Relaxed structures: SnGe2SeTe2

Biaxial strain was applied to SnGe2SeTe2 in the (0001) plane. Positive strain is tensile. The atoms and the rest of the lattice relaxed, so that the only stress is the imposed one.

SnGe2SeTe2 (P3m1), -1.5% biaxial strain in the (0001) plane, relaxed in PBEsol (GPAW):
{"group": "P3m1", "cell": {"a": 4.108, "c": 10.587}, "sites": [["Ge", "1b", "1/3", "2/3", 0.3402], ["Ge", "1c", "2/3", "1/3", 0.0092], ["Se", "1b", "1/3", "2/3", 0.8392], ["Sn", "1a", 0, 0, 0.6948], ["Te", "1a", 0, 0, 0.1535], ["Te", "1c", "2/3", "1/3", 0.4841]]}

SnGe2SeTe2 (P3m1), -0.75% biaxial strain in the (0001) plane, relaxed in PBEsol (GPAW):
{"group": "P3m1", "cell": {"a": 4.14, "c": 10.506}, "sites": [["Ge", "1b", "1/3", "2/3", 0.0089], ["Ge", "1c", "2/3", "1/3", 0.3402], ["Se", "1c", "2/3", "1/3", 0.8391], ["Sn", "1a", 0, 0, 0.6948], ["Te", "1a", 0, 0, 0.1535], ["Te", "1b", "1/3", "2/3", 0.4844]]}

SnGe2SeTe2 (P3m1), +0.75% biaxial strain in the (0001) plane, relaxed in PBEsol (GPAW):
{"group": "P3m1", "cell": {"a": 4.202, "c": 10.347}, "sites": [["Ge", "1a", 0, 0, 0.9916], ["Ge", "1c", "2/3", "1/3", 0.6598], ["Se", "1c", "2/3", "1/3", 0.161], ["Sn", "1b", "1/3", "2/3", 0.3051], ["Te", "1a", 0, 0, 0.515], ["Te", "1b", "1/3", "2/3", 0.8465]]}

SnGe2SeTe2 (P3m1), +1.5% biaxial strain in the (0001) plane, relaxed in PBEsol (GPAW):
{"group": "P3m1", "cell": {"a": 4.234, "c": 10.269}, "sites": [["Ge", "1a", 0, 0, 0.992], ["Ge", "1c", "2/3", "1/3", 0.6598], ["Se", "1c", "2/3", "1/3", 0.1611], ["Sn", "1b", "1/3", "2/3", 0.305], ["Te", "1a", 0, 0, 0.5147], ["Te", "1b", "1/3", "2/3", 0.8465]]}

SnGe2SeTe2 (P3m1), +1.5% biaxial strain in the (0001) plane, other dimensions held, relaxed in PBEsol (GPAW):
{"group": "P3m1", "cell": {"a": 4.234, "c": 10.422}, "sites": [["Ge", "1a", 0, 0, 0.9903], ["Ge", "1c", "2/3", "1/3", 0.6585], ["Se", "1c", "2/3", "1/3", 0.1627], ["Sn", "1b", "1/3", "2/3", 0.3041], ["Te", "1a", 0, 0, 0.516], ["Te", "1b", "1/3", "2/3", 0.8474]]}
